Relaxed structures: In2GaAlAs4

Shear strain was applied to In2GaAlAs4 between [100] and [001]. The strain is the decrease of the right angle between them, in hundredths of a radian. Indices refer to the conventional cell of the ordered crystal (Pmm2). On the tetragonal axes of the simpler crystal in which Al and Ga aren't told apart, [001] is of the type <001> and [100] is of the type <100>. Only the atoms relaxed in the strained cells.

In2GaAlAs4 (Pmm2), +1.2% shear strain between [100] and [001], relaxed in PBE (GPAW):
{"group": "Pm", "cell": {"a": 4.21, "b": 8.42, "c": 5.964, "beta": 90.69}, "sites": [["Al", "1b", 0.9993, 0.5, 0.0005], ["As", "1a", 0.5016, 0, 0.2326], ["As", "1b", 0.5015, 0.5, 0.2282], ["As", "2c", 0.001, 0.2514, 0.7695], ["Ga", "1a", 0.9995, 0, 0.9997], ["In", "2c", 0.4981, 0.2508, 0.5]]}

In2GaAlAs4 (Pmm2), +2.4% shear strain between [100] and [001], relaxed in PBE (GPAW):
{"group": "Pm", "cell": {"a": 4.211, "b": 8.42, "c": 5.964, "beta": 91.38}, "sites": [["Al", "1b", 0.9988, 0.5, 0.0004], ["As", "1a", 0.5032, 0, 0.2327], ["As", "1b", 0.5031, 0.5, 0.2283], ["As", "2c", 0.0019, 0.2514, 0.7696], ["Ga", "1a", 0.9991, 0, 0.9996], ["In", "2c", 0.4961, 0.2508, 0.4999]]}

In2GaAlAs4 (Pmm2), +3.6% shear strain between [100] and [001], relaxed in PBE (GPAW):
{"group": "Pm", "cell": {"a": 4.211, "b": 8.42, "c": 5.965, "beta": 92.06}, "sites": [["Al", "1b", 0.9983, 0.5, 0.0003], ["As", "1a", 0.5049, 0, 0.2329], ["As", "1b", 0.5048, 0.5, 0.2283], ["As", "2c", 0.0027, 0.2514, 0.7697], ["Ga", "1a", 0.9987, 0, 0.9995], ["In", "2c", 0.4939, 0.2509, 0.4998]]}
